Relaxed structures: NaInS2

In NaInS2, every S atom was replaced by Se or Te. Each began in the structure of NaInS2, and the atoms and the lattice relaxed within its symmetry.

NaInS2 (C2), relaxed in PBEsol (Quantum ESPRESSO):
{"group": "C2", "cell": {"a": 6.325, "b": 4.342, "c": 6.778, "beta": 102.38}, "sites": [["In", "2b", 0, 0.299, 0.5], ["Na", "2a", 0, 0.0102, 0], ["S", "4c", 0.1986, 0.5413, 0.2631]]}

NaInSe2 (C2), relaxed in r2SCAN (VASP):
{"group": "C2", "cell": {"a": 6.601, "b": 4.667, "c": 7.021, "beta": 101.78}, "sites": [["In", "2b", 0, 0.2897, 0.5], ["Na", "2a", 0, 0.0091, 0], ["Se", "4c", 0.1948, 0.5465, 0.2592]]}

NaInSe2 (C2), relaxed in PBEsol (Quantum ESPRESSO):
{"group": "C2", "cell": {"a": 6.547, "b": 4.646, "c": 7.007, "beta": 102.62}, "sites": [["In", "2b", 0, 0.2818, 0.5], ["Na", "2a", 0, 0.0184, 0], ["Se", "4c", 0.188, 0.5458, 0.2578]]}

NaInTe2 (C2), relaxed in PBEsol (Quantum ESPRESSO):
{"group": "C2", "cell": {"a": 7.007, "b": 5.126, "c": 7.361, "beta": 103.19}, "sites": [["In", "2b", 0, 0.2697, 0.5], ["Na", "2a", 0, 0.0248, 0], ["Te", "4c", 0.1786, 0.5487, 0.252]]}

NaInSe2 (C2), held on the lattice of NaInS2, relaxed in r2SCAN (VASP):
{"group": "C2", "cell": {"a": 6.368, "b": 4.36, "c": 6.779, "beta": 101.98}, "sites": [["In", "2b", 0, 0.2698, 0.5], ["Na", "2a", 0, 0.0326, 0], ["Se", "4c", 0.1852, 0.5447, 0.2478]]}

NaInSe2 (C2), held on the lattice of NaInS2, relaxed in PBEsol (Quantum ESPRESSO):
{"group": "C2", "cell": {"a": 6.325, "b": 4.342, "c": 6.778, "beta": 102.37}, "sites": [["In", "2b", 0, 0.2508, 0.5], ["Na", "2a", 0, 0.0403, 0], ["Se", "4c", 0.1744, 0.5503, 0.2483]]}
